Cubic Mg2NiAg from first principles

Mg2NiAg was built from Mg2PtAg (Fm-3m) by replacing Pt by Ni.

Method
We optimised the atoms and lattice with plane-wave r2SCAN in our DFT code, keeping the symmetry. For comparison we relaxed it with PBEsol (our DFT code).

Computing times, on virtual CPUs of a shared AMD EPYC server
Method | k-points | One run
r2SCAN (our DFT code) | 9×9×9 | 18 s on 1 CPU
PBEsol (our DFT code) | 9×9×9 | 12 s on 1 CPU
r2SCAN+rVV10 (our DFT code) | 9×9×9 | 11 s on 1 CPU
HSE06 (our DFT code) | 7×7×7 | 35 s on 2 CPUs
One run is the wall time to compute the 4-atom cell from scratch, at fixed geometry with those k-points, plus any analysis of its bands, orbitals and charges, which differs between methods.

The properties listed below are for a state with no moment on Ni. The plasma energy is the unscreened one, from the bands' slopes on the Fermi surface, which was sampled on a fine grid of its own, and not on the k-mesh. It is not the plasmon's energy, which is shifted by transitions between bands. Among metals that have been measured, Drude fits to optical data mostly come within 10% of such values for simple and noble metals. They are up to about 40% lower for transition metals and their compounds, and lower still for strongly correlated ones. The resistivity is only the part that phonons cause in a perfect, ordered crystal, by the Boltzmann equation with harmonic phonons and no thermal expansion. ABINIT's is scaled to our DFT code's PBEsol plasma energy. In tests, half of 74 compounds measured 1.1 to 2 times r2SCAN's value, or 1.2 to 2.1 times PBEsol's, in part from their defects. A quarter measured more, carbides often several times as much, and a few about a third less than was computed.

Structure
The crystal is cubic (Fm-3m). Its primitive cell in extended XYZ format, in Å:
4
Lattice="0 3.1651 3.1651 3.1651 0 3.1651 3.1651 3.1651 0" pbc="T T T"
Mg 1.583 1.583 1.583
Mg 4.748 4.748 4.748
Ag 3.165 3.165 3.165
Ni 0 0 0

Stability
At 0 K, r2SCAN finds no imaginary vibration in a supercell of 256 atoms.

Properties
Property | Method and value
Formation energy (eV/atom) | r2SCAN gives −0.099, PBEsol gives −0.136
Volume per atom (Å³) | r2SCAN gives 15.85, PBEsol gives 15.67
Resistivity from phonons at 300 K (mean over directions), in μΩ cm | r2SCAN gives 5.23, PBEsol gives 5.26
Drude plasma energy (mean over directions), in eV | r2SCAN gives 7.07, PBEsol gives 7.02

It has no band gap in r2SCAN. It has none in HSE06 either. The force field EAM disagrees on the volume per atom, giving 18.32 Å³.